CoNi2Cd (P4/mmm)

CoNi2Cd was modelled from CoNi2Zn (P4/mmm) by replacing Zn by Cd.

VASP relaxed the cell in PBEsol, with PBE PAW potentials (Co, Ni, Cd), a 450 eV cutoff, Gaussian smearing of 0.1 eV. A copy was also relaxed with the machine-learned potential PET-OMat-S and r2SCAN (VASP).

Computing times, on virtual CPUs of a shared AMD EPYC server
Method | k-points | One run
PBEsol (VASP) | 14×14×5 | not given
r2SCAN (VASP) | 14×14×5 | not given
MS-B86bl (VASP) | 14×14×5 | not given
RPA@PBEsol (VASP) | n/a | not given
PET-OMat-S | n/a | under 1 s on 1 CPU
PBEsol+DMFT (w2dynamics) | 24×24×10 | 14 min on 8 CPUs
One run is the wall time to compute the 4-atom cell from scratch, at fixed geometry with those k-points, plus any analysis of its bands, orbitals and charges, which differs between methods. The RPA's time for a cell covers about twenty starts of its program, on the primitive cell and several k-meshes, which count as one run. DMFT's k-points and times are for primitive cells, which can have fewer atoms, and one run covers its bands and all the iterations of its loop.

The density of states is a broadened average over interpolated bands, and can be 20% or more from the value at the Fermi level itself. Bulk CoNi2Cd was computed with parallel spins. At its relaxed geometry under PBEsol, the lower of two antiparallel starts ends within 15 meV per magnetic atom, so the true order is left open.

The crystal is tetragonal (P4/mmm). Its primitive cell in extended XYZ format, in Å:
4
Lattice="2.6852 0 0 0 2.6852 0 0 0 6.9228" pbc="T T T"
Co 0 0 0
Ni 1.343 1.343 1.483
Ni 1.343 1.343 5.44
Cd 0 0 3.461

At 0 K, PBEsol finds no imaginary vibration at the zone centre, though PET-OMat-S finds it unstable, with imaginary vibration in a supercell of 64 atoms (down to 68i cm⁻¹). In PBEsol it is unstable against its elements. The RPA's numerical error is about 5 meV per atom in a crystal with a clear gap and 15 in one without (40 in a magnetic metal), or at times three times that, so it doesn't resolve smaller differences. Its formation energies count from magnetic elements whose own energies can be 0.1 to 0.2 eV per atom off. In RPA@PBEsol (VASP), at the PBEsol geometry and so with some strain energy, this crystal's formation energy from the elements is 0.076 eV/atom.

Property | Method and value
Formation energy (eV/atom) | PBEsol gives 0.106, PET-OMat-S gives 0.112
Spin moment per atom (μB) | PBEsol gives 0.66, r2SCAN gives 0.74
Volume per atom (Å³) | PBEsol gives 12.48, PET-OMat-S gives 13.04, r2SCAN gives 12.77
Bulk modulus (GPa) | PBEsol gives 169, PET-OMat-S gives 143, r2SCAN gives 158
Density of states at E_F (states/eV per atom) | PBEsol gives 0.96, r2SCAN gives 0.92
Shear modulus (GPa) | PBEsol gives 68, PET-OMat-S gives 54, r2SCAN gives 56

It has no band gap in PBEsol, and the states at the Fermi level are mainly Ni d and Co d. Dynamical mean-field theory (PBEsol+DMFT in w2dynamics; U = 7.3 eV and J = 0.88 eV on Co d; U = 8.5 eV and J = 0.93 eV on Ni d) describes the paramagnet at 600 K. Such results depend on U and J. The paramagnet is a metal whose quasiparticles are damped, so its mass enhancement is rough. It has a mass enhancement of 3.6 and unscreened d moments of up to 1.4 μB.